Relaxed structures: TiPtNi2Si4

In TiPtNi2Si4 at 10 GPa, every Ni atom was replaced by Co, Ru, Pd or Ir. Each began in the structure of TiPtNi2Si4, and the atoms and the lattice relaxed at 10 GPa within its symmetry.

TiPtCo2Si4 (Pm), at 10 GPa, relaxed in LDA (VASP):
{"group": "Pm", "cell": {"a": 5.126, "b": 3.527, "c": 5.559, "beta": 90.58}, "sites": [["Co", "1a", 0.0104, 0, 0.8028], ["Co", "1b", 0.9848, 0.5, 0.1964], ["Pt", "1b", 0.4853, 0.5, 0.3132], ["Si", "1a", 0.1313, 0, 0.4008], ["Si", "1a", 0.7114, 0, 0.0962], ["Si", "1b", 0.2869, 0.5, 0.9097], ["Si", "1b", 0.8676, 0.5, 0.6014], ["Ti", "1a", 0.5223, 0, 0.6794]]}

TiPtRu2Si4 (Pm), at 10 GPa, relaxed in LDA (VASP):
{"group": "Pm", "cell": {"a": 5.579, "b": 2.976, "c": 6.424, "beta": 90.63}, "sites": [["Pt", "1b", 0.4932, 0.5, 0.6724], ["Ru", "1a", 0.0271, 0, 0.2145], ["Ru", "1b", 0.9852, 0.5, 0.8087], ["Si", "1a", 0.1635, 0, 0.5711], ["Si", "1a", 0.6902, 0, 0.9553], ["Si", "1b", 0.3185, 0.5, 0.0312], ["Si", "1b", 0.834, 0.5, 0.4443], ["Ti", "1a", 0.4883, 0, 0.3026]]}

TiPtPd2Si4 (Pm), at 10 GPa, relaxed in LDA (VASP):
{"group": "Pm", "cell": {"a": 5.733, "b": 2.966, "c": 6.417, "beta": 90.34}, "sites": [["Pd", "1a", 0.006, 0, 0.8077], ["Pd", "1b", 0.9918, 0.5, 0.1882], ["Pt", "1b", 0.4935, 0.5, 0.3147], ["Si", "1a", 0.1771, 0, 0.4431], ["Si", "1a", 0.6699, 0, 0.0525], ["Si", "1b", 0.3241, 0.5, 0.9537], ["Si", "1b", 0.8289, 0.5, 0.5475], ["Ti", "1a", 0.5087, 0, 0.6927]]}

TiPtIr2Si4 (Pm), at 10 GPa, relaxed in LDA (VASP):
{"group": "Pm", "cell": {"a": 5.334, "b": 3.471, "c": 6.022, "beta": 90.18}, "sites": [["Ir", "1a", 0.0053, 0, 0.7929], ["Ir", "1b", 0.9887, 0.5, 0.191], ["Pt", "1b", 0.4906, 0.5, 0.3274], ["Si", "1a", 0.1595, 0, 0.4123], ["Si", "1a", 0.6751, 0, 0.0781], ["Si", "1b", 0.3221, 0.5, 0.9325], ["Si", "1b", 0.8476, 0.5, 0.575], ["Ti", "1a", 0.5111, 0, 0.6908]]}
